Relaxed structures: LiSbWO6

In LiSbWO6, every Sb atom was replaced by As or Bi. Each began in the structure of LiSbWO6, and the atoms and the lattice relaxed within its symmetry.

LiSbWO6 (Imma), unstable to distortion according to a learned potential, relaxed in r2SCAN:
{"group": "Imma", "cell": {"a": 7.136, "b": 7.303, "c": 10.22}, "sites": [["Li", "4b", 0, 0, 0.5], ["O", "4e", 0, 0.25, 0.3329], ["O", "4e", 0, 0.25, 0.946], ["O", "16j", 0.1917, 0.057, 0.1222], ["Sb", "4c", 0.25, 0.25, 0.25], ["W", "4a", 0, 0, 0]]}

LiSbWO6 (Imma), unstable to distortion according to a learned potential, relaxed in PBEsol:
{"group": "Imma", "cell": {"a": 7.139, "b": 7.312, "c": 10.236}, "sites": [["Li", "4b", 0, 0, 0.5], ["O", "4e", 0, 0.25, 0.3356], ["O", "4e", 0, 0.25, 0.9473], ["O", "16j", 0.1921, 0.0558, 0.1221], ["Sb", "4c", 0.25, 0.25, 0.25], ["W", "4a", 0, 0, 0]]}

LiAsWO6 (Imma), unstable to distortion according to a learned potential, relaxed in PBEsol:
{"group": "Imma", "cell": {"a": 6.763, "b": 7.203, "c": 9.805}, "sites": [["As", "4d", 0.25, 0.25, 0.75], ["Li", "4b", 0, 0, 0.5], ["O", "4e", 0, 0.25, 0.0649], ["O", "4e", 0, 0.25, 0.6785], ["O", "16j", 0.2017, 0.0681, 0.8754], ["W", "4a", 0, 0, 0]]}

LiBiWO6 (Imma), unstable to distortion according to a learned potential, relaxed in PBEsol:
{"group": "Imma", "cell": {"a": 7.346, "b": 7.408, "c": 10.491}, "sites": [["Bi", "4c", 0.25, 0.25, 0.25], ["Li", "4b", 0, 0, 0.5], ["O", "4e", 0, 0.25, 0.3509], ["O", "4e", 0, 0.25, 0.958], ["O", "16j", 0.188, 0.0436, 0.1208], ["W", "4a", 0, 0, 0]]}

LiBiWO6 (Imma), held on the lattice of LiSbWO6, relaxed in r2SCAN:
{"group": "Imma", "cell": {"a": 7.136, "b": 7.302, "c": 10.222}, "sites": [["Bi", "4c", 0.25, 0.25, 0.25], ["Li", "4b", 0, 0, 0.5], ["O", "4e", 0, 0.25, 0.3551], ["O", "4e", 0, 0.25, 0.9571], ["O", "16j", 0.1927, 0.0391, 0.1232], ["W", "4a", 0, 0, 0]]}

LiBiWO6 (Imma), held on the lattice of LiSbWO6, relaxed in PBEsol:
{"group": "Imma", "cell": {"a": 7.139, "b": 7.312, "c": 10.236}, "sites": [["Bi", "4c", 0.25, 0.25, 0.25], ["Li", "4b", 0, 0, 0.5], ["O", "4e", 0, 0.25, 0.3573], ["O", "4e", 0, 0.25, 0.9582], ["O", "16j", 0.1933, 0.0378, 0.1231], ["W", "4a", 0, 0, 0]]}
